Relaxed structures: LaRu2SiAs

Films of LaRu2SiAs with (100) faces were cut to different thicknesses. Each has the bulk's composition, and bare surfaces. The in-plane lattice was held at the bulk's, and all atoms relaxed.

The (100) surface of LaRu2SiAs (I4mm), 6.3 Å film, relaxed in r2SCAN:
15
Lattice="10.2181 0 0 0 4.2207 0 0 0 17.1901" pbc="T T F"
As 1.562 2.11 6.373
La 4.889 2.11 6.366
Si 8.661 2.11 6.5
Ru 2.662 0 6.618
Ru 7.682 0 6.623
La 0.032 0 8.595
Si 3.781 0 8.595
As 6.336 0 8.595
Ru 2.694 2.11 8.595
Ru 7.601 2.11 8.595
Ru 2.662 0 10.572
Ru 7.682 0 10.567
Si 8.661 2.11 10.69
As 1.562 2.11 10.817
La 4.889 2.11 10.824

The (100) surface of LaRu2SiAs (I4mm), 6.3 Å film, relaxed in PBEsol:
15
Lattice="10.0749 0 0 0 4.1901 0 0 0 17.1901" pbc="T T F"
As 1.434 2.095 6.412
La 4.875 2.095 6.437
Si 8.623 2.095 6.509
Ru 2.595 0 6.623
Ru 7.579 0 6.623
La 0.035 0 8.595
Si 3.721 0 8.595
As 6.255 0 8.595
Ru 2.613 2.095 8.595
Ru 7.519 2.095 8.595
Ru 2.595 0 10.568
Ru 7.579 0 10.567
Si 8.623 2.095 10.681
As 1.434 2.095 10.778
La 4.875 2.095 10.753

The (100) surface of LaRu2SiAs (I4mm), 8.4 Å film, relaxed in r2SCAN:
20
Lattice="10.2181 0 0 0 4.2207 0 0 0 19.2852" pbc="T T F"
La 4.958 2.11 6.306
As 1.774 2.11 6.37
Si 8.343 2.11 6.371
Ru 7.435 0 6.613
Ru 2.878 0 6.7
La 0.043 0 8.145
Ru 7.559 2.11 8.583
Ru 2.733 2.11 8.657
Si 3.801 0 8.806
As 6.343 0 8.759
As 1.234 2.11 10.526
Si 8.91 2.11 10.479
Ru 7.842 0 10.628
Ru 2.45 0 10.702
La 5.152 2.11 11.14
Ru 7.987 2.11 12.585
Ru 2.326 2.11 12.672
Si 3.234 0 12.915
As 6.883 0 12.915
La 10.067 0 12.979

The (100) surface of LaRu2SiAs (I4mm), 8.4 Å film, relaxed in PBEsol:
20
Lattice="10.0749 0 0 0 4.1901 0 0 0 19.2852" pbc="T T F"
As 1.692 2.095 6.384
La 4.914 2.095 6.355
Si 8.305 2.095 6.395
Ru 7.341 0 6.622
Ru 2.816 0 6.699
La 0.039 0 8.202
Ru 2.672 2.095 8.65
Ru 7.453 2.095 8.588
Si 3.75 0 8.799
As 6.242 0 8.753
As 1.204 2.095 10.533
Si 8.787 2.095 10.486
Ru 7.71 0 10.636
Ru 2.416 0 10.697
La 5.077 2.095 11.084
Ru 7.854 2.095 12.586
Ru 2.303 2.095 12.663
Si 3.267 0 12.89
As 6.729 0 12.901
La 9.952 0 12.93

The (100) surface of LaRu2SiAs (I4mm), 10.5 Å film, relaxed in r2SCAN:
25
Lattice="10.2181 0 0 0 4.2207 0 0 0 21.3803" pbc="T T F"
As 1.7 2.11 6.299
La 4.895 2.11 6.338
Si 8.464 2.11 6.408
Ru 2.774 0 6.633
Ru 7.542 0 6.604
La 0.048 0 8.249
Ru 2.636 2.11 8.632
Ru 7.657 2.11 8.62
Si 3.699 0 8.708
As 6.421 0 8.702
Ru 2.488 0 10.69
Ru 7.797 0 10.69
As 1.271 2.11 10.69
La 5.128 2.11 10.69
Si 8.866 2.11 10.69
Si 3.699 0 12.673
As 6.421 0 12.678
Ru 2.636 2.11 12.748
Ru 7.657 2.11 12.76
La 0.048 0 13.131
Ru 2.774 0 14.747
Ru 7.542 0 14.776
La 4.895 2.11 15.042
Si 8.464 2.11 14.972
As 1.7 2.11 15.081

The (100) surface of LaRu2SiAs (I4mm), 10.5 Å film, relaxed in PBEsol:
25
Lattice="10.0749 0 0 0 4.1901 0 0 0 21.3803" pbc="T T F"
As 1.601 2.095 6.35
La 4.852 2.095 6.397
Si 8.439 2.095 6.44
Ru 7.454 0 6.619
Ru 2.716 0 6.654
La 0.039 0 8.325
Ru 2.585 2.095 8.643
Ru 7.546 2.095 8.627
Si 3.676 0 8.716
As 6.304 0 8.694
Ru 2.453 0 10.69
Ru 7.66 0 10.69
As 1.231 2.095 10.69
La 5.063 2.095 10.69
Si 8.745 2.095 10.69
Si 3.676 0 12.664
As 6.304 0 12.686
Ru 2.585 2.095 12.737
Ru 7.546 2.095 12.754
La 0.039 0 13.056
Ru 2.716 0 14.726
Ru 7.454 0 14.761
Si 8.439 2.095 14.94
As 1.601 2.095 15.03
La 4.852 2.095 14.984

The (100) surface of LaRu2SiAs (I4mm), 12.6 Å film, relaxed in r2SCAN:
30
Lattice="10.2181 0 0 0 4.2207 0 0 0 23.4753" pbc="T T F"
As 1.672 2.11 6.32
La 4.866 2.11 6.311
Si 8.487 2.11 6.39
Ru 7.553 0 6.585
Ru 2.761 0 6.652
La 0.048 0 8.266
Ru 2.661 2.11 8.638
Ru 7.623 2.11 8.58
Si 3.729 0 8.711
As 6.388 0 8.662
Si 8.792 2.11 10.635
Ru 2.568 0 10.735
Ru 7.728 0 10.68
As 1.345 2.11 10.675
La 5.135 2.11 10.738
La 0.026 0 12.737
Ru 7.677 2.11 12.74
Si 3.683 0 12.84
As 6.454 0 12.8
Ru 2.619 2.11 12.795
Ru 7.77 0 14.837
As 1.279 2.11 14.813
Si 8.838 2.11 14.765
Ru 2.514 0 14.895
La 5.157 2.11 15.209
Ru 7.87 2.11 16.824
Ru 2.444 2.11 16.891
Si 3.378 0 17.085
As 6.781 0 17.156
La 9.975 0 17.164

The (100) surface of LaRu2SiAs (I4mm), 12.6 Å film, relaxed in PBEsol:
30
Lattice="10.0749 0 0 0 4.1901 0 0 0 23.4753" pbc="T T F"
As 1.58 2.095 6.369
La 4.826 2.095 6.38
Si 8.455 2.095 6.432
Ru 7.462 0 6.611
Ru 2.709 0 6.674
La 0.042 0 8.337
Ru 7.526 2.095 8.603
Si 3.693 0 8.726
As 6.286 0 8.672
Ru 2.602 2.095 8.653
Ru 2.517 0 10.737
Ru 7.61 0 10.692
As 1.286 2.095 10.683
La 5.063 2.095 10.735
Si 8.697 2.095 10.652
La 0.026 0 12.74
Ru 7.554 2.095 12.738
Si 3.659 0 12.824
As 6.323 0 12.792
Ru 2.573 2.095 12.783
Si 8.73 2.095 14.749
Ru 7.639 0 14.822
As 1.249 2.095 14.803
Ru 2.489 0 14.872
La 5.08 2.095 15.138
Ru 7.746 2.095 16.801
Ru 2.425 2.095 16.865
Si 3.418 0 17.043
As 6.618 0 17.106
La 9.864 0 17.095
